Relaxed structures: InP

In strained InP, one P atom in 16 was replaced by C or Si. All runs used one cell of 32 atoms, in which the atoms and the lattice normal to the strained plane relaxed.

InP (I-4m2), under -1.5% of biaxial strain in the (001) plane, relaxed in PBE (VASP):
{"group": "I-4m2", "cell": {"a": 4.147, "c": 6.054}, "sites": [["In", "2a", 0, 0, 0], ["P", "2d", 0, 0.5, 0.75]]}

C substituting for P in InP (I-4m2), under -1.5% of biaxial strain in the (001) plane, 1 in 16, relaxed in PBE (VASP):
{"group": "I-42m", "cell": {"a": 11.73, "c": 11.883}, "sites": [["C", "2b", 0, 0, 0.5], ["In", "8i", 0.1094, 0.1094, 0.3908], ["In", "8i", 0.1269, 0.1269, 0.8743], ["In", "16j", 0.1256, 0.3731, 0.127], ["P", "2a", 0, 0, 0], ["P", "4c", 0, 0.5, 0], ["P", "8i", 0.2463, 0.2463, 0.4985], ["P", "16j", 0.0017, 0.2461, 0.2539]]}

Si substituting for P in InP (I-4m2), under -1.5% of biaxial strain in the (001) plane, 1 in 16, relaxed in PBE (VASP):
{"group": "I-42m", "cell": {"a": 11.73, "c": 12.148}, "sites": [["In", "8i", 0.1245, 0.1245, 0.8743], ["In", "8i", 0.1246, 0.1246, 0.3749], ["In", "16j", 0.1244, 0.3742, 0.6244], ["P", "2a", 0, 0, 0], ["P", "4c", 0, 0.5, 0], ["P", "8i", 0.2493, 0.2493, 0.9993], ["P", "16j", 0.0008, 0.2509, 0.2491], ["Si", "2b", 0, 0, 0.5]]}
